Relaxed structures: Zr3O

A uniaxial stress strained Zr3O along [0001]. Positive strain is tensile. The atoms and the rest of the lattice relaxed, so that the only stress is the imposed one.

Zr3O (R-3c), +0.5% uniaxial strain along [0001], relaxed in PBE (Quantum ESPRESSO):
{"group": "R-3c", "cell": {"a": 5.651, "c": 15.706}, "sites": [["O", "6b", 0, 0, 0], ["Zr", "18e", 0, 0.3411, 0.75]]}

Zr3O (R-3c), +1% uniaxial strain along [0001], relaxed in PBE (Quantum ESPRESSO):
{"group": "R-3c", "cell": {"a": 5.642, "c": 15.785}, "sites": [["O", "6b", 0, 0, 0], ["Zr", "18e", 0, 0.3412, 0.75]]}

Zr3O (R-3c), +1.5% uniaxial strain along [0001], relaxed in PBE (Quantum ESPRESSO):
{"group": "R-3c", "cell": {"a": 5.634, "c": 15.863}, "sites": [["O", "6b", 0, 0, 0], ["Zr", "18e", 0, 0.3413, 0.25]]}

Zr3O (R-3c), +1.5% uniaxial strain along [0001], other dimensions held, relaxed in PBE (Quantum ESPRESSO):
{"group": "R-3c", "cell": {"a": 5.659, "c": 15.863}, "sites": [["O", "6b", 0, 0, 0], ["Zr", "18e", 0, 0.3418, 0.25]]}
